Crystal record: Ti2HfMo2 (R-3m)

Ti2HfMo2 was built from Ti2TaMo2 (R-3m) by replacing Ta by Hf.

Method
Structure relaxed by r2SCAN in our DFT code. Relaxed separately: PBEsol (our DFT code).

Computing times, on virtual CPUs of a shared AMD EPYC server
Method | k-points | One run
r2SCAN (our DFT code) | 9×9×9 | 39 s on 1 CPU
PBEsol (our DFT code) | 9×9×9 | 23 s on 1 CPU
MS0 (VASP) | 9×9×9 | not given
r2SCAN+SOC (our DFT code) | 9×9×9 | 1.7 min on 1 CPU
HSE06 (our DFT code) | 7×7×7 | 60 s on 4 CPUs
One run is the wall time to compute the 5-atom cell from scratch, at fixed geometry with those k-points, plus any analysis of its bands, orbitals and charges, which differs between methods.

The plasma energy is the unscreened one, from the bands' slopes on the Fermi surface, which was sampled on a fine grid of its own, and not on the k-mesh. It is not the plasmon's energy, which is shifted by transitions between bands. Among metals that have been measured, Drude fits to optical data mostly come within 10% of such values for simple and noble metals. They are up to about 40% lower for transition metals and their compounds, and lower still for strongly correlated ones. The mean over directions is a root mean square. Spin-orbit coupling can matter with Hf: in tests on metals with 5d elements, it lowered the plasma energy by 5% typically and 17% at most. The resistivity is only the part that phonons cause in a perfect, ordered crystal, by the Boltzmann equation with harmonic phonons and no thermal expansion. In tests, half of 74 compounds measured 1.1 to 2 times r2SCAN's value, or 1.2 to 2.1 times PBEsol's, in part from their defects. A quarter measured more, carbides often several times as much, and a few about a third less than was computed. Spin-orbit coupling is left out, and can matter with Hf: in tests with Ta, W, Re, Ir and Pt, leaving it out put the resistivity 4 to 36% low. With a mean free path under about 3 nm a real metal's resistivity begins to saturate. That is left out, and may be why PBEsol puts titanium's and vanadium's about 25% high. Vanadium's is 60% high in r2SCAN, which makes its coupling too strong. The mean over directions is the inverse of the mean conductivity, and is near a polycrystal's value.

Structure
Trigonal, R-3m (No. 166, hexagonal axes), with a = 4.573 Å, c = 14.279 Å
Ti 6c (0, 0, 0.2126)
Mo 6c (0, 0, 0.4114)
Hf 3a (0, 0, 0)

Stability
At 0 K, r2SCAN finds no imaginary vibration in a supercell of 320 atoms.

Properties
Method | Formation energy (eV/atom) | Volume per atom (Å³) | Resistivity from phonons at 300 K (mean over directions), in μΩ cm | Drude plasma energy (mean over directions), in eV
r2SCAN | −0.095 | 17.24 | 57.8 | 3.78
PBEsol | −0.097 | 16.73 | 51.9 | 4.07

It has no band gap in r2SCAN, and the states at the Fermi level are mainly Ti d and Mo d. It has none in HSE06 either.